Relaxed structures: Mo2Te3S

In a sheet of Mo2Te3S, every Mo atom was replaced by Ta, W or Re. Each began in the structure of Mo2Te3S, and the atoms and the in-plane lattice relaxed within its symmetry.

A sheet of Ta2Te3S, relaxed in PBEsol (VASP):
6
Lattice="6.1643 0 0 0 3.5326 0 0 0 16.8113" pbc="T T F"
Te 0.978 1.766 6.455
Te 4.058 0 6.667
Ta 1.888 0 8.458
Ta 5.247 1.766 8.462
S 1.046 1.766 9.883
Te 4.056 0 10.273

A sheet of Re2Te3S, unstable to distortion according to a learned potential, relaxed in PBEsol (VASP):
6
Lattice="6.1438 0 0 0 3.2311 0 0 0 16.7402" pbc="T T F"
Te 0.977 1.616 6.299
Te 3.968 0 6.848
Re 1.709 0 8.433
Re 5.507 1.616 8.399
Te 4.006 0 9.988
S 1.05 1.616 10.022

A sheet of Ta2Te3S, held on the lattice of Mo2Te3S, relaxed in PBEsol (VASP):
6
Lattice="5.8699 0 0 0 3.3993 0 0 0 16.7554" pbc="T T F"
Te 0.929 1.7 6.382
Te 3.872 0 6.545
Ta 1.807 0 8.435
Ta 4.978 1.7 8.427
S 0.999 1.7 9.918
Te 3.864 0 10.36
